NbWPt2Te8 (Pmm2)

NbWPt2Te8 was modelled from NbWRe2Te8 (Pmm2; itself made from WTe2 by substitution) by replacing Re by Ta, then replacing Ta by Pt.

VASP relaxed the cell in r2SCAN+rVV10, with PBE PAW potentials (Nb_sv, Te, W_sv, Pt), a 450 eV cutoff, Gaussian smearing of 0.1 eV. A copy was also relaxed with rev-vdW-DF2 (VASP).

Computing times, on virtual CPUs of a shared AMD EPYC server
Method | k-points | One run
r2SCAN+rVV10 (VASP) | 9×2×5 | 4.5 min on 16 CPUs
rev-vdW-DF2 (VASP) | 9×2×5 | 3.3 min on 12 CPUs
OFR2 (VASP) | 9×2×5 | 4.2 min on 6 CPUs
One run is the wall time to compute the 12-atom cell from scratch, at fixed geometry with those k-points, plus any analysis of its bands, orbitals and charges, which differs between methods.

The density of states is a broadened average over interpolated bands, and can be 20% or more from the value at the Fermi level itself.

Property | Method and value
Formation energy (eV/atom) | r2SCAN+rVV10 gives −0.199, rev-vdW-DF2 gives −0.154
Volume per atom (Å³) | r2SCAN+rVV10 gives 26.23, rev-vdW-DF2 gives 25.73
Density of states within 0.4 eV of E_F (states/eV per atom) | r2SCAN+rVV10 gives 0.45, rev-vdW-DF2 gives 0.48

It has no band gap in r2SCAN+rVV10.

The crystal is orthorhombic (Pmm2). Its primitive cell in POSCAR format:
NbWPt2Te8
1.0
3.7267 0 0
0 13.0429 0
0 0 6.4747
Nb Te W Pt
1 8 1 2
Direct
0 0 0.1709
0.5 0.6239 0.667
0 0.8676 0.8287
0 0.1324 0.8287
0.5 0.3761 0.667
0 0.623 0.1654
0.5 0.8633 0.3382
0.5 0.1367 0.3382
0 0.377 0.1654
0.5 0 0.6622
0 0.5 0.8333
0.5 0.5 0.3349